Relaxed structures: W2MoGe2Si4

In W2MoGe2Si4, one Si atom in 12 (next to 4 Ge, 1 Mo, 1 Si and 4 W) was replaced by As or Bi. All runs used one cell of 27 atoms, in which the atoms and the lattice relaxed.

W2MoGe2Si4 (Imm2), relaxed in r2SCAN:
{"group": "Imm2", "cell": {"a": 3.247, "b": 9.741, "c": 7.933}, "sites": [["Ge", "4d", 0, 0.1662, 0.6652], ["Mo", "2b", 0, 0.5, 0.9938], ["Si", "2b", 0, 0.5, 0.3419], ["Si", "2b", 0, 0.5, 0.6642], ["Si", "4d", 0, 0.163, 0.3348], ["W", "4d", 0, 0.1647, 0.0001]]}

As substituting for Si (next to 4 Ge, 1 Mo, 1 Si and 4 W) in W2MoGe2Si4 (Imm2), 1 in 12, relaxed in r2SCAN:
{"group": "Imm2", "cell": {"a": 9.771, "b": 9.771, "c": 7.959}, "sites": [["As", "2a", 0, 0, 0.6601], ["Ge", "4c", 0.166, 0.5, 0.8347], ["Ge", "8e", 0.1696, 0.1703, 0.8369], ["Mo", "2a", 0, 0, 0.0072], ["Mo", "4d", 0, 0.3334, 0.0058], ["Si", "2a", 0, 0, 0.3288], ["Si", "4c", 0.1625, 0.5, 0.1652], ["Si", "4d", 0, 0.3335, 0.3356], ["Si", "4d", 0, 0.334, 0.6579], ["Si", "8e", 0.1629, 0.1665, 0.1647], ["W", "4c", 0.1646, 0.5, 0.4993], ["W", "8e", 0.1642, 0.1665, 0.5001]]}

As substituting for Si (next to 4 Ge, 1 Mo, 1 Si and 4 W) in W2MoGe2Si4 (Imm2), 1 in 12, relaxed in PBE:
{"group": "Imm2", "cell": {"a": 9.817, "b": 9.819, "c": 8.046}, "sites": [["As", "2a", 0, 0, 0.6606], ["Ge", "4c", 0.1657, 0.5, 0.8342], ["Ge", "8e", 0.1692, 0.1702, 0.8365], ["Mo", "2a", 0, 0, 0.0085], ["Mo", "4d", 0, 0.3335, 0.0065], ["Si", "2a", 0, 0, 0.3289], ["Si", "4c", 0.1626, 0.5, 0.1654], ["Si", "4d", 0, 0.3336, 0.3348], ["Si", "4d", 0, 0.3339, 0.6578], ["Si", "8e", 0.1628, 0.1665, 0.165], ["W", "4c", 0.1643, 0.5, 0.4992], ["W", "8e", 0.1642, 0.1666, 0.5]]}

Bi substituting for Si (next to 4 Ge, 1 Mo, 1 Si and 4 W) in W2MoGe2Si4 (Imm2), 1 in 12, relaxed in r2SCAN:
{"group": "Imm2", "cell": {"a": 9.858, "b": 9.873, "c": 8.04}, "sites": [["Bi", "2a", 0, 0, 0.6727], ["Ge", "4c", 0.1654, 0.5, 0.8339], ["Ge", "8e", 0.1738, 0.1747, 0.8395], ["Mo", "2a", 0, 0, 0.018], ["Mo", "4d", 0, 0.3339, 0.0057], ["Si", "2a", 0, 0, 0.3289], ["Si", "4c", 0.1616, 0.5, 0.1632], ["Si", "4d", 0, 0.3346, 0.3345], ["Si", "4d", 0, 0.3348, 0.6546], ["Si", "8e", 0.1623, 0.1662, 0.1648], ["W", "4c", 0.164, 0.5, 0.4983], ["W", "8e", 0.1677, 0.1705, 0.4957]]}

Bi substituting for Si (next to 4 Ge, 1 Mo, 1 Si and 4 W) in W2MoGe2Si4 (Imm2), 1 in 12, relaxed in PBE:
{"group": "Imm2", "cell": {"a": 9.902, "b": 9.922, "c": 8.132}, "sites": [["Bi", "2a", 0, 0, 0.6732], ["Ge", "4c", 0.165, 0.5, 0.8334], ["Ge", "8e", 0.1734, 0.1749, 0.8391], ["Mo", "2a", 0, 0, 0.0189], ["Mo", "4d", 0, 0.334, 0.0067], ["Si", "2a", 0, 0, 0.329], ["Si", "4c", 0.1618, 0.5, 0.1636], ["Si", "4d", 0, 0.3346, 0.6545], ["Si", "4d", 0, 0.3347, 0.3337], ["Si", "8e", 0.1621, 0.1661, 0.1651], ["W", "4c", 0.1638, 0.5, 0.4982], ["W", "8e", 0.1677, 0.1708, 0.4955]]}
